Relaxed structures: CdZnTe2

In CdZnTe2, one Zn atom in 9 (site 3 of 3) was replaced by Al, Cu or Ga. All runs used one cell of 36 atoms, in which the atoms and the lattice relaxed.

Al substituting for Zn (site 3 of 3) in CdZnTe2 (P3m1), 1 in 9, spin-polarized, relaxed in r2SCAN:
{"group": "P31m", "cell": {"a": 7.79, "c": 22.051}, "sites": [["Al", "1a", 0, 0, 0.0057], ["Cd", "3c", 0, 0.3343, 0.6575], ["Cd", "3c", 0, 0.6644, 0.8336], ["Cd", "3c", 0, 0.6674, 0.1711], ["Te", "1a", 0, 0, 0.3728], ["Te", "1a", 0, 0, 0.8843], ["Te", "2b", "1/3", "2/3", 0.3728], ["Te", "2b", "1/3", "2/3", 0.8828], ["Te", "3c", 0, 0.3335, 0.53], ["Te", "3c", 0, 0.3338, 0.2175], ["Te", "3c", 0, 0.6622, 0.0407], ["Te", "3c", 0, 0.6677, 0.7068], ["Zn", "1a", 0, 0, 0.4942], ["Zn", "2b", "1/3", "2/3", 0.0022], ["Zn", "2b", "1/3", "2/3", 0.4941], ["Zn", "3c", 0, 0.3333, 0.3392]]}

Al substituting for Zn (site 3 of 3) in CdZnTe2 (P3m1), 1 in 9, spin-polarized, relaxed in PBE:
{"group": "P31m", "cell": {"a": 7.869, "c": 22.256}, "sites": [["Al", "1a", 0, 0, 0.005], ["Cd", "3c", 0, 0.3342, 0.6578], ["Cd", "3c", 0, 0.6643, 0.8335], ["Cd", "3c", 0, 0.6675, 0.1713], ["Te", "1a", 0, 0, 0.3729], ["Te", "1a", 0, 0, 0.8835], ["Te", "2b", "1/3", "2/3", 0.3729], ["Te", "2b", "1/3", "2/3", 0.8823], ["Te", "3c", 0, 0.3335, 0.5304], ["Te", "3c", 0, 0.3338, 0.2173], ["Te", "3c", 0, 0.6631, 0.0407], ["Te", "3c", 0, 0.6676, 0.7066], ["Zn", "1a", 0, 0, 0.4945], ["Zn", "2b", "1/3", "2/3", 0.002], ["Zn", "2b", "1/3", "2/3", 0.4945], ["Zn", "3c", 0, 0.3334, 0.3393]]}

Cu substituting for Zn (site 3 of 3) in CdZnTe2 (P3m1), 1 in 9, spin-polarized, relaxed in r2SCAN:
{"group": "P31m", "cell": {"a": 7.713, "c": 22.069}, "sites": [["Cd", "3c", 0, 0.3333, 0.6591], ["Cd", "3c", 0, 0.6662, 0.1658], ["Cd", "3c", 0, 0.6713, 0.8365], ["Cu", "1a", 0, 0, 0.0066], ["Te", "1a", 0, 0, 0.3729], ["Te", "1a", 0, 0, 0.8886], ["Te", "2b", "1/3", "2/3", 0.3729], ["Te", "2b", "1/3", "2/3", 0.8845], ["Te", "3c", 0, 0.3329, 0.2162], ["Te", "3c", 0, 0.3334, 0.531], ["Te", "3c", 0, 0.6669, 0.7085], ["Te", "3c", 0, 0.6728, 0.039], ["Zn", "1a", 0, 0, 0.4935], ["Zn", "2b", "1/3", "2/3", 0.0059], ["Zn", "2b", "1/3", "2/3", 0.4934], ["Zn", "3c", 0, 0.3334, 0.3355]]}

Cu substituting for Zn (site 3 of 3) in CdZnTe2 (P3m1), 1 in 9, spin-polarized, relaxed in PBE:
{"group": "P31m", "cell": {"a": 7.794, "c": 22.257}, "sites": [["Cd", "3c", 0, 0.3333, 0.6596], ["Cd", "3c", 0, 0.6661, 0.1658], ["Cd", "3c", 0, 0.6713, 0.8366], ["Cu", "1a", 0, 0, 0.0063], ["Te", "1a", 0, 0, 0.3728], ["Te", "1a", 0, 0, 0.8883], ["Te", "2b", "1/3", "2/3", 0.3728], ["Te", "2b", "1/3", "2/3", 0.8842], ["Te", "3c", 0, 0.3329, 0.2158], ["Te", "3c", 0, 0.3334, 0.5313], ["Te", "3c", 0, 0.6669, 0.7084], ["Te", "3c", 0, 0.6739, 0.0389], ["Zn", "1a", 0, 0, 0.4937], ["Zn", "2b", "1/3", "2/3", 0.006], ["Zn", "2b", "1/3", "2/3", 0.4936], ["Zn", "3c", 0, 0.3334, 0.3354]]}

Ga substituting for Zn (site 3 of 3) in CdZnTe2 (P3m1), 1 in 9, relaxed in r2SCAN:
{"group": "P31m", "cell": {"a": 7.775, "c": 22.148}, "sites": [["Cd", "3c", 0, 0.3334, 0.6583], ["Cd", "3c", 0, 0.6638, 0.1697], ["Cd", "3c", 0, 0.6654, 0.8339], ["Ga", "1a", 0, 0, 0.007], ["Te", "1a", 0, 0, 0.3738], ["Te", "1a", 0, 0, 0.8817], ["Te", "2b", "1/3", "2/3", 0.3733], ["Te", "2b", "1/3", "2/3", 0.883], ["Te", "3c", 0, 0.331, 0.2177], ["Te", "3c", 0, 0.3335, 0.5307], ["Te", "3c", 0, 0.6491, 0.042], ["Te", "3c", 0, 0.6666, 0.7067], ["Zn", "1a", 0, 0, 0.494], ["Zn", "2b", "1/3", "2/3", 0.0027], ["Zn", "2b", "1/3", "2/3", 0.4937], ["Zn", "3c", 0, 0.3327, 0.3372]]}

Ga substituting for Zn (site 3 of 3) in CdZnTe2 (P3m1), 1 in 9, relaxed in PBE:
{"group": "P31m", "cell": {"a": 7.859, "c": 22.347}, "sites": [["Cd", "3c", 0, 0.3335, 0.6586], ["Cd", "3c", 0, 0.6646, 0.8338], ["Cd", "3c", 0, 0.6648, 0.1701], ["Ga", "1a", 0, 0, 0.0056], ["Te", "1a", 0, 0, 0.3738], ["Te", "1a", 0, 0, 0.8813], ["Te", "2b", "1/3", "2/3", 0.3735], ["Te", "2b", "1/3", "2/3", 0.8826], ["Te", "3c", 0, 0.3318, 0.2172], ["Te", "3c", 0, 0.3335, 0.5311], ["Te", "3c", 0, 0.6534, 0.0414], ["Te", "3c", 0, 0.6668, 0.7068], ["Zn", "1a", 0, 0, 0.4946], ["Zn", "2b", "1/3", "2/3", 0.0022], ["Zn", "2b", "1/3", "2/3", 0.4943], ["Zn", "3c", 0, 0.333, 0.3374]]}
